Relaxed structures: InAl2N3

In InAl2N3, every In atom was replaced by Sc, Ga or Y. Each began in the structure of InAl2N3, and the atoms and the lattice relaxed within its symmetry.

InAl2N3 (Amm2), unstable to distortion according to a learned potential, relaxed in HSE06 (VASP):
{"group": "Amm2", "cell": {"a": 4.502, "b": 3.417, "c": 17.998}, "sites": [["Al", "2a", 0, 0, 0.7769], ["Al", "2b", 0.5, 0, 0.2264], ["Al", "2b", 0.5, 0, 0.5556], ["Al", "2b", 0.5, 0, 0.8837], ["In", "2a", 0, 0, 0.1178], ["In", "2a", 0, 0, 0.4407], ["N", "2a", 0, 0, 0.234], ["N", "2a", 0, 0, 0.5547], ["N", "2a", 0, 0, 0.8773], ["N", "2b", 0.5, 0, 0.1142], ["N", "2b", 0.5, 0, 0.4428], ["N", "2b", 0.5, 0, 0.7758]]}

InAl2N3 (Amm2), unstable to distortion according to a learned potential, relaxed in PBEsol (VASP):
{"group": "Amm2", "cell": {"a": 4.495, "b": 3.431, "c": 18.062}, "sites": [["Al", "2a", 0, 0, 0.2233], ["Al", "2b", 0.5, 0, 0.1162], ["Al", "2b", 0.5, 0, 0.4444], ["Al", "2b", 0.5, 0, 0.7737], ["In", "2a", 0, 0, 0.5593], ["In", "2a", 0, 0, 0.8821], ["N", "2a", 0, 0, 0.1227], ["N", "2a", 0, 0, 0.4452], ["N", "2a", 0, 0, 0.766], ["N", "2b", 0.5, 0, 0.2242], ["N", "2b", 0.5, 0, 0.5572], ["N", "2b", 0.5, 0, 0.8857]]}

InAl2N3 (Amm2), unstable to distortion according to a learned potential, relaxed in r2SCAN (VASP):
{"group": "Amm2", "cell": {"a": 4.498, "b": 3.423, "c": 18.069}, "sites": [["Al", "2a", 0, 0, 0.7769], ["Al", "2b", 0.5, 0, 0.2266], ["Al", "2b", 0.5, 0, 0.5555], ["Al", "2b", 0.5, 0, 0.8836], ["In", "2a", 0, 0, 0.1181], ["In", "2a", 0, 0, 0.4407], ["N", "2a", 0, 0, 0.2342], ["N", "2a", 0, 0, 0.5547], ["N", "2a", 0, 0, 0.8769], ["N", "2b", 0.5, 0, 0.1144], ["N", "2b", 0.5, 0, 0.4427], ["N", "2b", 0.5, 0, 0.7758]]}

ScAl2N3 (Amm2), unstable to distortion according to a learned potential, relaxed in PBEsol (VASP):
{"group": "Amm2", "cell": {"a": 4.293, "b": 3.41, "c": 18.025}, "sites": [["Al", "2a", 0, 0, 0.7776], ["Al", "2b", 0.5, 0, 0.2257], ["Al", "2b", 0.5, 0, 0.5552], ["Al", "2b", 0.5, 0, 0.8851], ["N", "2a", 0, 0, 0.2306], ["N", "2a", 0, 0, 0.5548], ["N", "2a", 0, 0, 0.8801], ["N", "2b", 0.5, 0, 0.1135], ["N", "2b", 0.5, 0, 0.4434], ["N", "2b", 0.5, 0, 0.7772], ["Sc", "2a", 0, 0, 0.1155], ["Sc", "2a", 0, 0, 0.4413]]}

ScAl2N3 (Amm2), unstable to distortion according to a learned potential, relaxed in r2SCAN (VASP):
{"group": "Amm2", "cell": {"a": 4.305, "b": 3.411, "c": 18.04}, "sites": [["Al", "2a", 0, 0, 0.7776], ["Al", "2b", 0.5, 0, 0.2261], ["Al", "2b", 0.5, 0, 0.5553], ["Al", "2b", 0.5, 0, 0.8846], ["N", "2a", 0, 0, 0.2312], ["N", "2a", 0, 0, 0.5548], ["N", "2a", 0, 0, 0.8795], ["N", "2b", 0.5, 0, 0.1138], ["N", "2b", 0.5, 0, 0.4432], ["N", "2b", 0.5, 0, 0.777], ["Sc", "2a", 0, 0, 0.1159], ["Sc", "2a", 0, 0, 0.4411]]}

GaAl2N3 (Amm2), unstable to distortion according to a learned potential, relaxed in HSE06 (VASP):
{"group": "Amm2", "cell": {"a": 4.33, "b": 3.293, "c": 17.112}, "sites": [["Al", "2a", 0, 0, 0.7773], ["Al", "2b", 0.5, 0, 0.2229], ["Al", "2b", 0.5, 0, 0.5556], ["Al", "2b", 0.5, 0, 0.8881], ["Ga", "2a", 0, 0, 0.1125], ["Ga", "2a", 0, 0, 0.4435], ["N", "2a", 0, 0, 0.2251], ["N", "2a", 0, 0, 0.5556], ["N", "2a", 0, 0, 0.8861], ["N", "2b", 0.5, 0, 0.1118], ["N", "2b", 0.5, 0, 0.4442], ["N", "2b", 0.5, 0, 0.7773]]}

YAl2N3 (Amm2), unstable to distortion according to a learned potential, relaxed in HSE06 (VASP):
{"group": "Amm2", "cell": {"a": 4.523, "b": 3.469, "c": 18.884}, "sites": [["Al", "2a", 0, 0, 0.2216], ["Al", "2b", 0.5, 0, 0.119], ["Al", "2b", 0.5, 0, 0.4446], ["Al", "2b", 0.5, 0, 0.7693], ["N", "2a", 0, 0, 0.1264], ["N", "2a", 0, 0, 0.446], ["N", "2a", 0, 0, 0.7633], ["N", "2b", 0.5, 0, 0.2229], ["N", "2b", 0.5, 0, 0.5597], ["N", "2b", 0.5, 0, 0.8863], ["Y", "2a", 0, 0, 0.5604], ["Y", "2a", 0, 0, 0.8805]]}

YAl2N3 (Amm2), unstable to distortion according to a learned potential, relaxed in PBEsol (VASP):
{"group": "Amm2", "cell": {"a": 4.52, "b": 3.475, "c": 18.892}, "sites": [["Al", "2a", 0, 0, 0.7781], ["Al", "2b", 0.5, 0, 0.23], ["Al", "2b", 0.5, 0, 0.5551], ["Al", "2b", 0.5, 0, 0.8814], ["N", "2a", 0, 0, 0.2365], ["N", "2a", 0, 0, 0.554], ["N", "2a", 0, 0, 0.8738], ["N", "2b", 0.5, 0, 0.1138], ["N", "2b", 0.5, 0, 0.4408], ["N", "2b", 0.5, 0, 0.7771], ["Y", "2a", 0, 0, 0.1195], ["Y", "2a", 0, 0, 0.4397]]}

YAl2N3 (Amm2), unstable to distortion according to a learned potential, relaxed in r2SCAN (VASP):
{"group": "Amm2", "cell": {"a": 4.538, "b": 3.471, "c": 18.958}, "sites": [["Al", "2a", 0, 0, 0.2217], ["Al", "2b", 0.5, 0, 0.119], ["Al", "2b", 0.5, 0, 0.4446], ["Al", "2b", 0.5, 0, 0.7689], ["N", "2a", 0, 0, 0.1268], ["N", "2a", 0, 0, 0.4461], ["N", "2a", 0, 0, 0.763], ["N", "2b", 0.5, 0, 0.2228], ["N", "2b", 0.5, 0, 0.5601], ["N", "2b", 0.5, 0, 0.8866], ["Y", "2a", 0, 0, 0.5604], ["Y", "2a", 0, 0, 0.8802]]}

GaAl2N3 (Amm2), held on the lattice of InAl2N3, relaxed in HSE06 (VASP):
{"group": "Amm2", "cell": {"a": 4.502, "b": 3.417, "c": 17.998}, "sites": [["Al", "2a", 0, 0, 0.7776], ["Al", "2b", 0.5, 0, 0.2228], ["Al", "2b", 0.5, 0, 0.5556], ["Al", "2b", 0.5, 0, 0.888], ["Ga", "2a", 0, 0, 0.1125], ["Ga", "2a", 0, 0, 0.4436], ["N", "2a", 0, 0, 0.2246], ["N", "2a", 0, 0, 0.5553], ["N", "2a", 0, 0, 0.8858], ["N", "2b", 0.5, 0, 0.1121], ["N", "2b", 0.5, 0, 0.4445], ["N", "2b", 0.5, 0, 0.7777]]}

GaAl2N3 (Amm2), held on the lattice of InAl2N3, relaxed in PBEsol (VASP):
{"group": "Amm2", "cell": {"a": 4.495, "b": 3.431, "c": 18.062}, "sites": [["Al", "2a", 0, 0, 0.7774], ["Al", "2b", 0.5, 0, 0.2227], ["Al", "2b", 0.5, 0, 0.5556], ["Al", "2b", 0.5, 0, 0.8881], ["Ga", "2a", 0, 0, 0.1125], ["Ga", "2a", 0, 0, 0.4437], ["N", "2a", 0, 0, 0.2245], ["N", "2a", 0, 0, 0.5553], ["N", "2a", 0, 0, 0.8859], ["N", "2b", 0.5, 0, 0.1121], ["N", "2b", 0.5, 0, 0.4445], ["N", "2b", 0.5, 0, 0.7777]]}

GaAl2N3 (Amm2), held on the lattice of InAl2N3, relaxed in r2SCAN (VASP):
{"group": "Amm2", "cell": {"a": 4.498, "b": 3.423, "c": 18.069}, "sites": [["Al", "2a", 0, 0, 0.7775], ["Al", "2b", 0.5, 0, 0.2228], ["Al", "2b", 0.5, 0, 0.5556], ["Al", "2b", 0.5, 0, 0.8879], ["Ga", "2a", 0, 0, 0.1128], ["Ga", "2a", 0, 0, 0.4436], ["N", "2a", 0, 0, 0.2249], ["N", "2a", 0, 0, 0.5552], ["N", "2a", 0, 0, 0.8855], ["N", "2b", 0.5, 0, 0.1122], ["N", "2b", 0.5, 0, 0.4444], ["N", "2b", 0.5, 0, 0.7777]]}
